Sc2TeS2 (Cc)

This crystal was modelled from Sc2S3 (C2/c) by replacing 33.3% of the S by Te in an ordered pattern.

Method
Structure relaxed by r2SCAN in our DFT code. Also run on that structure: G0W0@HSE06 (VASP). Relaxed separately: PBEsol (our DFT code).

Computing times, on virtual CPUs of a shared AMD EPYC server
Method | k-points | One run
r2SCAN (our DFT code) | 6×6×5 | 2.6 min on 1 CPU
PBEsol (our DFT code) | 6×6×5 | 81 s on 1 CPU
HSE06 (our DFT code) | 3×3×3 | 1.9 min on 1 CPU
G0W0@HSE06 (VASP) | 3×3×2 | not given
evGW@r2SCAN (VASP) | 3×3×2 | not given
One run is the wall time to compute the 10-atom cell from scratch, at fixed geometry with those k-points, plus any analysis of its bands, orbitals and charges, which differs between methods. Semilocal runs correct the energies, forces and stresses of HSE06 (our DFT code) for a coarse k-mesh, and a single run's time leaves them out.

The G0W0@HSE06 k-mesh misses a band edge, which was reached by a step of 0.28 eV along the r2SCAN bands. Spin-orbit coupling is left out of the properties listed below, though the crystal holds Te. The formation energy's elemental references include the S8 molecule.

Structure
{"space_group": "Cc (No. 9)", "abc_angstrom": [6.61, 11.551, 6.567], "angles": [90, 108.77, 90], "sites": [["S", "4a", 0.2567, 0.2521, 0.0073], ["Te", "4a", 0.235, 0.0716, 0.4976], ["S", "4a", 0.2266, 0.4043, 0.4931], ["Sc", "4a", 0.4999, 0.25, 0.7391], ["Sc", "4a", 0.0318, 0.5972, 0.2629]]}

Sc has 4 S at 2.50 to 2.77 and 2 Te at 2.80 to 2.91 Å.

Properties
Property | Method and value
Band gap (eV) | r2SCAN gives 0.48, G0W0@HSE06 gives 1.46, PBEsol gives 0.00
Formation energy (eV/atom) | r2SCAN gives −1.872, PBEsol gives −1.652
Volume per atom (Å³) | r2SCAN gives 23.74, PBEsol gives 22.59
Harmonic-mean hole mass (m_e) | r2SCAN gives 0.30

In r2SCAN the gap is indirect; the valence edge is mainly Te p and S p; the conduction edge is mainly Sc d. evGW@r2SCAN tends to overestimate gaps. The self-consistent evGW@r2SCAN in the program VASP gives a band gap of 1.78 eV.

Stability
At 0 K, r2SCAN finds no imaginary vibration at the zone centre. Its r2SCAN energy of mixing from Sc2S3 and Sc2Te3 in the C2/c structure is +73 meV/atom.